Crystal record: Cd5BeS5Te (P3m1)

Cd5BeS5Te was built from Cd5ZnS5Te (P3m1; itself made from CdS by substitution) by replacing Zn by Be.

Method
VASP relaxed the cell in PBEsol, with PBE PAW potentials (Be, S, Cd, Te), a 450 eV cutoff, Gaussian smearing of 0.02 eV. A copy was also relaxed with the hybrid HSE06 (VASP).

Computing times, on virtual CPUs of a shared Intel Xeon server
Method | k-points | One run
PBEsol (VASP) | 7×7×1 | 1.8 min on 1 CPU
M08-HX (VASP) | 4×4×1 | 7.9 min on 4 CPUs
HSE06 (VASP) | 4×4×1 | 2 min on 16 CPUs
One run is the wall time to compute the 12-atom cell from scratch, at fixed geometry with those k-points, plus any analysis of its bands, orbitals and charges, which differs between methods. Semilocal runs correct the energies, forces and stresses of HSE06 (VASP) for a coarse k-mesh, and a single run's time leaves them out.

A machine-learned potential finds that this structure, once disturbed, distorts and gains at least 39 meV per atom. Spin-orbit coupling is left out of the properties listed below, though the crystal holds Te. The formation energy's elemental references include the S8 molecule. The HSE06 k-mesh is coarse, which can put its gap about 0.1 eV off.

Structure
The crystal is trigonal (P3m1). Its primitive cell in POSCAR format:
Cd5BeS5Te
1.0
4.0767 0 0
-2.0383 3.5305 0
0 0 20.3959
S Be Cd Te
5 1 5 1
Direct
0 0 0.2693
0.6667 0.3333 0.1412
0.6667 0.3333 0.4357
0 0 0.9731
0.6667 0.3333 0.8058
0 0 0.168
0.6667 0.3333 0.0177
0 0 0.4799
0.6667 0.3333 0.3124
0 0 0.8502
0.6667 0.3333 0.6843
0 0 0.6164

Stability
At 0 K, PBEsol finds no imaginary vibration at the zone centre, though the machine-learned potential MACE-MPA-0 finds it unstable, with imaginary vibration in a supercell of 48 atoms (down to 98i cm⁻¹).

Properties
Band gap (eV): PBEsol gives 0.00, HSE06 gives 0.75
Formation energy (eV/atom): PBEsol gives −0.537, HSE06 gives −0.657
Volume per atom (Å³): PBEsol gives 24.46, HSE06 gives 25.16
Bulk modulus (GPa): PBEsol gives 58

It has no band gap in PBEsol. M08-HX typically makes a semiconductor's gap 2.1 eV too wide. The hybrid M08-HX in the program VASP disagrees on the band gap, giving 2.85 eV. LMBJ in the program VASP has no result, as it failed a test of convergence.